Relaxed structures: PtZnIn

The outermost plane of In on both faces of a (110) film of PtZnIn was replaced by Al, Ga or Sn. The film has 15 atoms in its cell. They relaxed, at the in-plane lattice that an earlier step gave it.

A (110) film of PtZnIn, about 11 Å thick, relaxed in PBEsol:
15
Lattice="6.1436 0 0 0 4.3442 0 0 0 21.6884" pbc="T T F"
In 1.511 0 6.359
Pt 3.062 2.172 6.617
Zn 4.432 0 6.733
Pt 0.062 0 8.596
Zn 1.58 2.172 8.704
In 4.676 2.172 8.728
In 1.535 0 10.844
Zn 4.655 0 10.844
Pt 3.101 2.172 10.844
Zn 1.58 2.172 12.984
In 4.676 2.172 12.96
Pt 0.062 0 13.092
Zn 4.432 0 14.955
Pt 3.062 2.172 15.071
In 1.511 0 15.329

A (110) film of PtZnIn, about 11 Å thick, with Al for the outermost In, relaxed in PBEsol:
15
Lattice="6.1436 0 0 0 4.3442 0 0 0 21.9713" pbc="T T F"
Pt 2.968 2.172 6.805
Zn 4.437 0 6.873
Al 1.776 0 6.988
Pt 0.056 0 8.69
Zn 1.505 2.172 8.886
In 4.656 2.172 8.877
In 1.481 0 10.986
Zn 4.598 0 10.986
Pt 3.06 2.172 10.986
Zn 1.505 2.172 13.085
In 4.656 2.172 13.094
Pt 0.056 0 13.281
Al 1.776 0 14.984
Zn 4.437 0 15.098
Pt 2.968 2.172 15.166

A (110) film of PtZnIn, about 11 Å thick, with Ga for the outermost In, relaxed in PBEsol:
15
Lattice="6.1436 0 0 0 4.3442 0 0 0 21.9713" pbc="T T F"
Pt 2.962 2.172 6.816
Ga 1.739 0 6.916
Zn 4.393 0 6.92
Pt 0.064 0 8.704
Zn 1.519 2.172 8.906
In 4.667 2.172 8.866
In 1.516 0 10.986
Zn 4.637 0 10.986
Pt 3.091 2.172 10.986
Zn 1.519 2.172 13.065
In 4.667 2.172 13.106
Pt 0.064 0 13.267
Ga 1.739 0 15.056
Zn 4.393 0 15.051
Pt 2.962 2.172 15.156

A (110) film of PtZnIn, about 11 Å thick, with Sn for the outermost In, relaxed in PBEsol:
15
Lattice="6.1436 0 0 0 4.3442 0 0 0 21.9713" pbc="T T F"
Sn 1.503 0 6.508
Pt 2.974 2.172 6.776
Zn 4.358 0 6.998
Pt 0.108 0 8.757
In 4.705 2.172 8.83
Zn 1.58 2.172 8.896
In 1.606 0 10.986
Zn 4.7 0 10.986
Pt 3.174 2.172 10.986
Zn 1.58 2.172 13.076
In 4.705 2.172 13.142
Pt 0.108 0 13.214
Zn 4.358 0 14.973
Pt 2.974 2.172 15.196
Sn 1.503 0 15.464
